Relaxed structures: Pb3SnSe3Te

Biaxial strain was applied to Pb3SnSe3Te in the (0001) plane. Positive strain is tensile. The atoms and the rest of the lattice relaxed, so that the only stress is the imposed one.

Pb3SnSe3Te (R3m), relaxed in r2SCAN (our DFT code):
{"group": "R3m", "cell": {"a": 4.401, "c": 43.292}, "sites": [["Pb", "3a", 0, 0, 0.251], ["Pb", "3a", 0, 0, 0.5026], ["Pb", "3a", 0, 0, 0.7438], ["Se", "3a", 0, 0, 0.3721], ["Se", "3a", 0, 0, 0.6281], ["Se", "3a", 0, 0, 0.8793], ["Sn", "3a", 0, 0, 0.9976], ["Te", "3a", 0, 0, 0.1254]]}

Pb3SnSe3Te (R3m), relaxed in LDA (CP2K):
{"group": "R3m", "cell": {"a": 4.286, "c": 42.096}, "sites": [["Pb", "3a", 0, 0, 0.2511], ["Pb", "3a", 0, 0, 0.5032], ["Pb", "3a", 0, 0, 0.7442], ["Se", "3a", 0, 0, 0.372], ["Se", "3a", 0, 0, 0.6274], ["Se", "3a", 0, 0, 0.879], ["Sn", "3a", 0, 0, 0.9978], ["Te", "3a", 0, 0, 0.1253]]}

Pb3SnSe3Te (R3m), -1% biaxial strain in the (0001) plane, relaxed in r2SCAN (our DFT code):
{"group": "R3m", "cell": {"a": 4.358, "c": 43.869}, "sites": [["Pb", "3a", 0, 0, 0.2506], ["Pb", "3a", 0, 0, 0.5022], ["Pb", "3a", 0, 0, 0.7434], ["Se", "3a", 0, 0, 0.3725], ["Se", "3a", 0, 0, 0.6286], ["Se", "3a", 0, 0, 0.8797], ["Sn", "3a", 0, 0, 0.9973], ["Te", "3a", 0, 0, 0.1257]]}

Pb3SnSe3Te (R3m), -1% biaxial strain in the (0001) plane, relaxed in PBEsol (our DFT code):
{"group": "R3m", "cell": {"a": 4.303, "c": 43.072}, "sites": [["Pb", "3a", 0, 0, 0.2554], ["Pb", "3a", 0, 0, 0.4964], ["Pb", "3a", 0, 0, 0.748], ["Se", "3a", 0, 0, 0.1215], ["Se", "3a", 0, 0, 0.3727], ["Se", "3a", 0, 0, 0.629], ["Sn", "3a", 0, 0, 0.0016], ["Te", "3a", 0, 0, 0.8754]]}

Pb3SnSe3Te (R3m), -1% biaxial strain in the (0001) plane, relaxed in r2SCAN+rVV10 (our DFT code):
{"group": "R3m", "cell": {"a": 4.332, "c": 43.366}, "sites": [["Pb", "3a", 0, 0, 0.2517], ["Pb", "3a", 0, 0, 0.5033], ["Pb", "3a", 0, 0, 0.7443], ["Se", "3a", 0, 0, 0.3714], ["Se", "3a", 0, 0, 0.6276], ["Se", "3a", 0, 0, 0.8787], ["Sn", "3a", 0, 0, 0.9981], ["Te", "3a", 0, 0, 0.1249]]}

Pb3SnSe3Te (R3m), -2% biaxial strain in the (0001) plane, relaxed in r2SCAN (our DFT code) (doubtful: two programs disagree under PBEsol):
{"group": "R3m", "cell": {"a": 4.314, "c": 44.434}, "sites": [["Pb", "3a", 0, 0, 0.2503], ["Pb", "3a", 0, 0, 0.5018], ["Pb", "3a", 0, 0, 0.7431], ["Se", "3a", 0, 0, 0.3728], ["Se", "3a", 0, 0, 0.629], ["Se", "3a", 0, 0, 0.88], ["Sn", "3a", 0, 0, 0.9971], ["Te", "3a", 0, 0, 0.1259]]}

Pb3SnSe3Te (R3m), -2% biaxial strain in the (0001) plane, relaxed in PBEsol (our DFT code) (doubtful: two programs disagree under PBEsol):
{"group": "R3m", "cell": {"a": 4.259, "c": 43.549}, "sites": [["Pb", "3a", 0, 0, 0.2553], ["Pb", "3a", 0, 0, 0.4963], ["Pb", "3a", 0, 0, 0.7479], ["Se", "3a", 0, 0, 0.1216], ["Se", "3a", 0, 0, 0.3727], ["Se", "3a", 0, 0, 0.6291], ["Sn", "3a", 0, 0, 0.0015], ["Te", "3a", 0, 0, 0.8754]]}

Pb3SnSe3Te (R3m), -2% biaxial strain in the (0001) plane, relaxed in r2SCAN+rVV10 (our DFT code):
{"group": "R3m", "cell": {"a": 4.289, "c": 43.862}, "sites": [["Pb", "3a", 0, 0, 0.2514], ["Pb", "3a", 0, 0, 0.503], ["Pb", "3a", 0, 0, 0.7441], ["Se", "3a", 0, 0, 0.3716], ["Se", "3a", 0, 0, 0.6279], ["Se", "3a", 0, 0, 0.879], ["Sn", "3a", 0, 0, 0.9979], ["Te", "3a", 0, 0, 0.1251]]}

Pb3SnSe3Te (R3m), -3% biaxial strain in the (0001) plane, relaxed in PBEsol (our DFT code):
{"group": "R3m", "cell": {"a": 4.216, "c": 44.044}, "sites": [["Pb", "3a", 0, 0, 0.2521], ["Pb", "3a", 0, 0, 0.5037], ["Pb", "3a", 0, 0, 0.7449], ["Se", "3a", 0, 0, 0.3708], ["Se", "3a", 0, 0, 0.6272], ["Se", "3a", 0, 0, 0.8782], ["Sn", "3a", 0, 0, 0.9986], ["Te", "3a", 0, 0, 0.1245]]}

Pb3SnSe3Te (R3m), -3% biaxial strain in the (0001) plane, relaxed in r2SCAN+rVV10 (our DFT code):
{"group": "R3m", "cell": {"a": 4.245, "c": 44.297}, "sites": [["Pb", "3a", 0, 0, 0.252], ["Pb", "3a", 0, 0, 0.5035], ["Pb", "3a", 0, 0, 0.7448], ["Se", "3a", 0, 0, 0.3709], ["Se", "3a", 0, 0, 0.6272], ["Se", "3a", 0, 0, 0.8783], ["Sn", "3a", 0, 0, 0.9985], ["Te", "3a", 0, 0, 0.1246]]}

Pb3SnSe3Te (R3m), -3% biaxial strain in the (0001) plane, relaxed in LDA (CP2K):
{"group": "R3m", "cell": {"a": 4.158, "c": 43.382}, "sites": [["Pb", "3a", 0, 0, 0.2517], ["Pb", "3a", 0, 0, 0.5036], ["Pb", "3a", 0, 0, 0.745], ["Se", "3a", 0, 0, 0.3712], ["Se", "3a", 0, 0, 0.6269], ["Se", "3a", 0, 0, 0.8783], ["Sn", "3a", 0, 0, 0.9985], ["Te", "3a", 0, 0, 0.1248]]}

Pb3SnSe3Te (R3m), -3% biaxial strain in the (0001) plane, other dimensions held, relaxed in r2SCAN (our DFT code):
{"group": "R3m", "cell": {"a": 4.27, "c": 43.195}, "sites": [["Pb", "3a", 0, 0, 0.2522], ["Pb", "3a", 0, 0, 0.5038], ["Pb", "3a", 0, 0, 0.7448], ["Se", "3a", 0, 0, 0.3707], ["Se", "3a", 0, 0, 0.6272], ["Se", "3a", 0, 0, 0.8783], ["Sn", "3a", 0, 0, 0.9986], ["Te", "3a", 0, 0, 0.1245]]}

Pb3SnSe3Te (R3m), -3% biaxial strain in the (0001) plane, other dimensions held, relaxed in PBEsol (our DFT code):
{"group": "R3m", "cell": {"a": 4.216, "c": 42.607}, "sites": [["Pb", "3a", 0, 0, 0.2524], ["Pb", "3a", 0, 0, 0.5039], ["Pb", "3a", 0, 0, 0.7447], ["Se", "3a", 0, 0, 0.3705], ["Se", "3a", 0, 0, 0.6271], ["Se", "3a", 0, 0, 0.8783], ["Sn", "3a", 0, 0, 0.9987], ["Te", "3a", 0, 0, 0.1244]]}

Pb3SnSe3Te (R3m), -3% biaxial strain in the (0001) plane, other dimensions held, relaxed in r2SCAN+rVV10 (our DFT code):
{"group": "R3m", "cell": {"a": 4.245, "c": 42.88}, "sites": [["Pb", "3a", 0, 0, 0.2523], ["Pb", "3a", 0, 0, 0.5039], ["Pb", "3a", 0, 0, 0.7448], ["Se", "3a", 0, 0, 0.3706], ["Se", "3a", 0, 0, 0.6271], ["Se", "3a", 0, 0, 0.8783], ["Sn", "3a", 0, 0, 0.9986], ["Te", "3a", 0, 0, 0.1244]]}
